Relaxed structures: YZnAsO

One point defect at a time was put into YZnAsO: O vacancy; Y-on-Zn antisite. The perfect cell has 32 atoms. Its lattice was held, and the atoms relaxed.

YZnAsO (P4/nmm), relaxed in PBE (VASP):
{"group": "P4/nmm", "origin": 2, "cell": {"a": 3.965, "c": 8.938}, "sites": [["As", "2c", 0.25, 0.25, 0.6831], ["O", "2a", 0.25, 0.75, 0], ["Y", "2c", 0.25, 0.25, 0.121], ["Zn", "2b", 0.25, 0.75, 0.5]]}

A neutral O vacancy in YZnAsO (P4/nmm), 32-atom cell, relaxed in PBE (VASP):
{"group": "I-4m2", "cell": {"a": 7.931, "c": 17.875}, "sites": [["As", "8i", 0, 0.2478, 0.6567], ["As", "8i", 0, 0.2496, 0.1586], ["O", "2a", 0, 0, 0], ["O", "4f", 0, 0.5, 0.0001], ["O", "8g", 0.2466, 0.2466, 0.5], ["Y", "8i", 0, 0.2516, 0.9401], ["Y", "8i", 0, 0.2532, 0.437], ["Zn", "2c", 0, 0.5, 0.25], ["Zn", "2d", 0, 0.5, 0.75], ["Zn", "4e", 0, 0, 0.2502], ["Zn", "8h", 0.2487, 0.2513, 0.75]]}

A neutral Y-on-Zn antisite in YZnAsO (P4/nmm), 32-atom cell, spin-polarized, relaxed in PBE (VASP):
{"group": "I-4m2", "cell": {"a": 7.931, "c": 17.875}, "sites": [["As", "8i", 0, 0.2314, 0.6579], ["As", "8i", 0, 0.2577, 0.1546], ["O", "2a", 0, 0, 0], ["O", "2b", 0, 0, 0.5], ["O", "4f", 0, 0.5, 0.5014], ["O", "8g", 0.2499, 0.2499, 0.5], ["Y", "2d", 0, 0.5, 0.75], ["Y", "8i", 0, 0.2476, 0.4394], ["Y", "8i", 0, 0.2513, 0.9408], ["Zn", "2c", 0, 0.5, 0.25], ["Zn", "4e", 0, 0, 0.2389], ["Zn", "8h", 0.238, 0.262, 0.25]]}
